Relaxed structures: HfZr3O8

Biaxial strain was applied to HfZr3O8 in the (001) plane. Positive strain is tensile. Indices refer to the conventional cell of the ordered crystal (Amm2). On the tetragonal axes of the simpler crystal in which Zr and Hf aren't told apart, (001) is of the type {001}. The atoms and the rest of the lattice relaxed, so that the only stress is the imposed one.

HfZr3O8 (Amm2), -3% biaxial strain in the (001) plane, relaxed in PBEsol (VASP):
{"group": "Amm2", "cell": {"a": 3.471, "b": 6.94, "c": 10.489}, "sites": [["Hf", "2a", 0, 0, 0.4995], ["O", "2b", 0.5, 0, 0.1471], ["O", "2b", 0.5, 0, 0.3992], ["O", "2b", 0.5, 0, 0.6464], ["O", "2b", 0.5, 0, 0.8967], ["O", "4d", 0, 0.2478, 0.3532], ["O", "4d", 0, 0.2486, 0.6021], ["Zr", "2a", 0, 0, 0.0004], ["Zr", "4e", 0.5, 0.2496, 0.75]]}

HfZr3O8 (Amm2), -1.5% biaxial strain in the (001) plane, relaxed in PBEsol (VASP):
{"group": "Amm2", "cell": {"a": 3.525, "b": 7.047, "c": 10.402}, "sites": [["Hf", "2a", 0, 0, 0.4995], ["O", "2b", 0.5, 0, 0.1477], ["O", "2b", 0.5, 0, 0.3996], ["O", "2b", 0.5, 0, 0.647], ["O", "2b", 0.5, 0, 0.8973], ["O", "4d", 0, 0.2477, 0.3527], ["O", "4d", 0, 0.2485, 0.6016], ["Zr", "2a", 0, 0, 0.0005], ["Zr", "4e", 0.5, 0.2496, 0.75]]}

HfZr3O8 (Amm2), +1.5% biaxial strain in the (001) plane, relaxed in PBEsol (VASP):
{"group": "Amm2", "cell": {"a": 3.632, "b": 7.262, "c": 10.269}, "sites": [["Hf", "2a", 0, 0, 0.4992], ["O", "2b", 0.5, 0, 0.1498], ["O", "2b", 0.5, 0, 0.4016], ["O", "2b", 0.5, 0, 0.6492], ["O", "2b", 0.5, 0, 0.8995], ["O", "4d", 0, 0.2472, 0.3505], ["O", "4d", 0, 0.2484, 0.5995], ["Zr", "2a", 0, 0, 0.0007], ["Zr", "4e", 0.5, 0.2497, 0.75]]}

HfZr3O8 (Amm2), +3% biaxial strain in the (001) plane, relaxed in PBEsol (VASP):
{"group": "Amm2", "cell": {"a": 3.686, "b": 7.369, "c": 10.221}, "sites": [["Hf", "2a", 0, 0, 0.4991], ["O", "2b", 0.5, 0, 0.1512], ["O", "2b", 0.5, 0, 0.403], ["O", "2b", 0.5, 0, 0.6509], ["O", "2b", 0.5, 0, 0.9011], ["O", "4d", 0, 0.2468, 0.349], ["O", "4d", 0, 0.2483, 0.5979], ["Zr", "2a", 0, 0, 0.0008], ["Zr", "4e", 0.5, 0.2497, 0.75]]}

HfZr3O8 (Amm2), +3% biaxial strain in the (001) plane, other dimensions held, relaxed in PBEsol (VASP):
{"group": "Amm2", "cell": {"a": 3.686, "b": 7.369, "c": 10.329}, "sites": [["Hf", "2a", 0, 0, 0.499], ["O", "2b", 0.5, 0, 0.1529], ["O", "2b", 0.5, 0, 0.4047], ["O", "2b", 0.5, 0, 0.6526], ["O", "2b", 0.5, 0, 0.9028], ["O", "4d", 0, 0.2468, 0.3473], ["O", "4d", 0, 0.2483, 0.5963], ["Zr", "2a", 0, 0, 0.0009], ["Zr", "4e", 0.5, 0.2497, 0.75]]}
